Cubic Ti4Co7Si6 from first principles

This crystal was built from Ti4Co7Ge6 (Im-3m) by replacing Ge by Si.

GPAW relaxed the cell in PBEsol, with GPAW's PBE PAW data sets, plane waves to 650 eV, Gaussian smearing of 0.1 eV. That geometry also served for LAK (VASP). A copy was also relaxed with the machine-learned potential MACE-MPA-0.

Computing times, on virtual CPUs of a shared server
Method | k-points | One run
PBEsol (GPAW) | 6×6×6 | 2 min on 8 CPUs
LAK (VASP) | 6×6×6 | not given
MACE-MPA-0 | n/a | under 1 s on 1 CPU
One run is the wall time to compute the 17-atom cell from scratch, at fixed geometry with those k-points, plus any analysis of its bands, orbitals and charges, which differs between methods.

The density of states is a broadened average over interpolated bands, and can be 20% or more from the value at the Fermi level itself. The orbitals' densities at the program's own Fermi level add up to more than the PBEsol density of states. Two such values in three are over 10% too low, and some by half. The properties listed below are for a state with no moment on Co. A review of the runs doubts the density of states, as the average over energy may be centred away from the program's own Fermi level.

Property | PBEsol | MACE-MPA-0 | LAK
Formation energy (eV/atom) | −0.816 | −0.733 | n/a
Volume per atom (Å³) | 12.02 | 12.17 | n/a
Bulk modulus (GPa) | n/a | 180 | n/a
Density of states within 0.4 eV of E_F (states/eV per atom) | 0.45 | n/a | 0.39

It has no band gap in PBEsol, and the states at the Fermi level are mainly Co d and Ti d.

At 0 K, MACE-MPA-0 finds no imaginary vibration at the zone centre.

The crystal is cubic (Im-3m). Its primitive cell in extended XYZ format, in Å:
17
Lattice="-3.7102 3.7102 3.7102 3.7102 -3.7102 3.7102 3.7102 3.7102 -3.7102" pbc="T T T"
Ti -1.855 1.855 1.855
Ti 1.855 1.855 -1.855
Ti 1.855 -1.855 1.855
Ti 1.855 1.855 1.855
Co 0 0 0
Co 3.71 1.855 0
Co 0 1.855 3.71
Co 0 3.71 1.855
Co 3.71 0 1.855
Co 1.855 0 3.71
Co 1.855 3.71 0
Si 0 2.347 0
Si 0 5.074 0
Si 0 0 2.347
Si 0 0 5.074
Si 2.347 0 0
Si 5.074 0 0